Relaxed structures from a DFT study of Hf on Nb's site in Nb2O5 (C2/c)

They can include metastable forms and reference structures, such as a clean host or a free molecule. Learned potentials proposed many of the starting structures, and made any amorphous part.

A periodic cell (HfNb19O50, net moment 1 μB), relaxed in DD-RSH-CAM:
70
Lattice="6.3972 -7.3394 0.0298 -7.8231 -2.4465 5.3619 -4.9713 -7.3394 -5.4214" pbc="T T T"
O 0.98 -14.139 -4.057
Nb -0.742 -13.49 -4.064
Nb -3.518 -11.023 -4.066
Hf -3.525 -6.25 -3.862
O -1.749 -15 -3.378
O -1.729 -10.098 -3.398
O 2.142 -11.927 -2.785
O -4.21 -9.5 -2.819
O -0.766 -12.467 -2.6
O -7.16 -10.032 -2.629
O -0.783 -7.569 -2.621
O -3.234 -11.859 -2.055
O 3.166 -9.452 -2.004
O -3.254 -7.028 -1.972
Nb -4.202 -13.378 -1.423
O -6.022 -12.864 -1.351
Nb -1.42 -10.975 -1.382
Nb -7.835 -8.548 -1.422
O -6.048 -7.93 -1.362
Nb 2.165 -10.967 -1.308
O 0.366 -10.348 -1.323
Nb -4.253 -8.584 -1.306
Nb -1.404 -6.076 -1.345
Nb 2.181 -6.091 -1.325
O 0.376 -5.473 -1.327
O -2.535 -14.388 -0.688
O -8.814 -11.922 -0.741
O -2.442 -9.462 -0.687
O 3.95 -7.008 -0.666
O -2.433 -4.565 -0.69
O -4.885 -14.967 -0.268
O -4.928 -10.057 -0.117
O 1.484 -7.603 -0.114
O -4.914 -5.143 -0.121
O 1.469 -2.707 -0.114
O -7.854 -9.525 0.046
O -7.86 -14.427 0.065
O -1.484 -11.99 0.063
O -1.456 -7.079 0.106
O -1.473 -2.189 0.083
O -10.295 -10.179 0.569
O -3.959 -12.556 0.668
O -3.955 -7.663 0.68
O 2.429 -5.199 0.678
O -3.944 -2.76 0.673
O -6.751 -11.635 1.311
Nb -8.574 -11.027 1.28
O -0.355 -9.189 1.35
Nb -2.163 -8.597 1.325
O -6.763 -6.732 1.299
Nb -8.576 -6.136 1.3
Nb -4.964 -6.133 1.346
Nb -2.164 -3.699 1.324
Nb -4.961 -11.057 1.362
Nb 1.443 -8.578 1.363
O -0.357 -4.279 1.359
O -3.156 -10.105 2.008
O -9.532 -7.642 2.008
O -3.136 -5.214 1.995
O 0.769 -7.025 2.53
O -5.639 -9.532 2.573
O -5.615 -4.653 2.581
O -2.176 -7.598 2.787
O -8.577 -5.128 2.751
O -4.674 -2.113 3.342
O -4.652 -7.022 3.354
Nb -2.861 -10.972 4.022
O -1.058 -10.375 4.043
Nb -2.872 -6.102 4.018
Nb -5.653 -3.627 4.04
